Relaxed structures: RuNiSi2

The amount of Ir in RuNiSi2 was varied, by putting it in place of one Ru atom in cells of 32 and 16 atoms. In each cell the atoms and the lattice relaxed.

RuNiSi2 (P21), relaxed in r2SCAN+rVV10:
{"group": "P2_1", "cell": {"a": 4.55, "b": 4.602, "c": 4.556, "beta": 90.1}, "sites": [["Ni", "2a", 0.3994, 0.8533, 0.6443], ["Ru", "2a", 0.1212, 0.6451, 0.1518], ["Si", "2a", 0.0934, 0.1574, 0.3481], ["Si", "2a", 0.4006, 0.3443, 0.8297]]}

Ir substituting for Ru in RuNiSi2 (P21), 12.5% Ir, relaxed in r2SCAN:
32
Lattice="4.5597 -4.6189 4.5527 -4.5581 -4.6153 -4.5508 4.5753 4.6173 -4.5659" pbc="T T T"
Si -0.8 -1.582 -7.283
Ni 1.638 -1.632 -6.383
Si 0.792 0.712 -6.39
Ru 3.89 -0.656 -5.107
Si -1.575 -3.033 -4.99
Si 2.996 -3.032 -4.993
Si 2.965 1.584 -5.006
Si 1.596 -0.723 -4.13
Ru 0.706 -2.975 -4.011
Si -0.764 -6.205 -2.719
Ni -1.613 -3.931 -2.725
Ni 2.951 -3.925 -2.734
Si -0.774 -1.592 -2.729
Si 3.788 -1.594 -2.738
Ni 2.949 0.685 -2.738
Si 0.786 -3.919 -1.852
Ni 1.615 -6.245 -1.819
Ni 1.624 -1.633 -1.826
Ni 6.184 -1.613 -1.844
Si 0.783 0.705 -1.828
Si 5.367 0.702 -1.809
Ru 3.872 -5.288 -0.558
Ru 3.866 -0.673 -0.556
Ru 8.437 -0.681 -0.555
Si 3.003 -3.033 -0.45
Si 1.6 -5.368 0.428
Si 1.595 -0.701 0.424
Si 6.152 -0.729 0.425
Ru 5.263 -2.98 0.549
Ru 0.693 -7.6 0.551
Ir 0.705 -2.978 0.557
Ni 2.944 -3.937 1.816

Ir substituting for Ru in RuNiSi2 (P21), 12.5% Ir, relaxed in LDA:
32
Lattice="4.5266 -4.5789 4.5214 -4.5245 -4.5756 -4.5201 4.5381 4.5769 -4.5311" pbc="T T T"
Si -0.794 -1.567 -7.228
Ni 1.617 -1.617 -6.338
Si 0.782 0.707 -6.346
Ru 3.854 -0.654 -5.067
Si -1.562 -3.007 -4.956
Si 2.973 -3.007 -4.957
Si 2.942 1.57 -4.971
Si 1.581 -0.717 -4.099
Ru 0.703 -2.952 -3.985
Si -0.761 -6.153 -2.7
Ni -1.597 -3.895 -2.705
Ni 2.932 -3.889 -2.712
Si -0.766 -1.578 -2.707
Si 3.76 -1.578 -2.715
Ni 2.931 0.682 -2.716
Ni 1.598 -6.19 -1.807
Si 0.778 -3.885 -1.841
Ni 1.606 -1.618 -1.814
Ni 6.131 -1.597 -1.831
Si 0.775 0.701 -1.817
Si 5.321 0.697 -1.795
Ru 3.839 -5.245 -0.549
Ru 3.832 -0.671 -0.547
Ru 8.37 -0.679 -0.545
Si 2.982 -3.007 -0.446
Si 1.586 -5.322 0.426
Si 1.581 -0.694 0.424
Si 6.103 -0.723 0.424
Ru 0.691 -7.537 0.544
Ir 0.703 -2.956 0.55
Ru 5.226 -2.958 0.545
Ni 2.927 -3.902 1.806

Ir substituting for Ru in RuNiSi2 (P21), 12.5% Ir, relaxed in r2SCAN+rVV10:
32
Lattice="4.5481 -4.6101 4.5412 -4.5465 -4.6069 -4.5395 4.5672 4.6086 -4.5579" pbc="T T T"
Si -0.796 -1.581 -7.267
Ni 1.634 -1.628 -6.371
Si 0.793 0.709 -6.377
Ru 3.882 -0.655 -5.097
Si -1.57 -3.027 -4.981
Si 2.991 -3.026 -4.986
Si 2.96 1.582 -4.998
Si 1.595 -0.721 -4.12
Ru 0.707 -2.97 -4.004
Si -0.762 -6.195 -2.714
Ni -1.606 -3.922 -2.718
Ni 2.949 -3.917 -2.729
Si -0.771 -1.591 -2.722
Si 3.78 -1.593 -2.733
Ni 2.947 0.686 -2.733
Ni 1.609 -6.232 -1.817
Si 0.786 -3.913 -1.848
Ni 1.618 -1.629 -1.823
Ni 6.169 -1.609 -1.843
Si 0.783 0.703 -1.825
Si 5.356 0.7 -1.807
Ru 3.863 -5.278 -0.557
Ru 3.857 -0.672 -0.555
Ru 8.418 -0.681 -0.556
Si 2.996 -3.027 -0.452
Si 1.596 -5.357 0.429
Si 1.592 -0.699 0.425
Si 6.139 -0.727 0.423
Ru 0.692 -7.586 0.548
Ru 5.252 -2.976 0.545
Ir 0.704 -2.973 0.554
Ni 2.94 -3.928 1.812

Ir substituting for Ru in RuNiSi2 (P21), 25% Ir, relaxed in r2SCAN:
16
Lattice="-4.5582 0.0032 -4.546 -4.5826 0.001 4.5663 0.0101 4.6247 -4.5572" pbc="T T T"
Ru -5.259 3.961 -5.084
Si -7.536 3.924 -4.1
Si -2.965 3.878 -4.117
Ru -3.862 1.641 -4
Ni -6.18 0.7 -2.719
Si -5.345 3.03 -2.71
Si -0.801 3.034 -2.718
Si -3.783 0.689 -1.842
Ni -7.533 3.006 -1.817
Ni -2.959 3.006 -1.821
Si -1.563 1.59 -0.453
Ru -5.277 3.946 -0.525
Si -6.174 1.59 -0.436
Ir -3.86 1.637 0.555
Ni -6.188 0.704 1.851
Si -3.784 0.692 2.755

Ir substituting for Ru in RuNiSi2 (P21), 25% Ir, relaxed in LDA:
16
Lattice="-4.522 0.0028 -4.5139 -4.5464 0.0014 4.5344 0.01 4.5866 -4.5249" pbc="T T T"
Ru -5.219 3.926 -5.045
Si -2.944 3.846 -4.088
Si -7.477 3.892 -4.07
Ru -3.828 1.625 -3.975
Ni -6.127 0.696 -2.698
Si -5.302 3.006 -2.69
Si -0.794 3.011 -2.696
Si -3.755 0.686 -1.831
Ni -7.479 2.983 -1.806
Ni -2.94 2.982 -1.809
Si -1.548 1.576 -0.45
Ru -5.238 3.91 -0.518
Si -6.123 1.577 -0.435
Ir -3.826 1.621 0.549
Ni -6.134 0.701 1.839
Si -3.758 0.688 2.735

Ir substituting for Ru in RuNiSi2 (P21), 25% Ir, relaxed in r2SCAN+rVV10:
16
Lattice="-4.5467 0.003 -4.535 -4.5748 0.0012 4.5591 0.012 4.6159 -4.5479" pbc="T T T"
Ru -5.247 3.953 -5.071
Si -7.518 3.917 -4.086
Si -2.957 3.872 -4.105
Ru -3.851 1.638 -3.991
Ni -6.163 0.7 -2.711
Si -5.333 3.023 -2.702
Si -0.799 3.027 -2.712
Si -3.774 0.687 -1.837
Ni -7.519 3.001 -1.81
Ni -2.954 3.001 -1.816
Si -1.56 1.588 -0.453
Ru -5.267 3.938 -0.521
Si -6.161 1.588 -0.435
Ir -3.851 1.633 0.554
Ni -6.173 0.704 1.849
Si -3.777 0.69 2.751
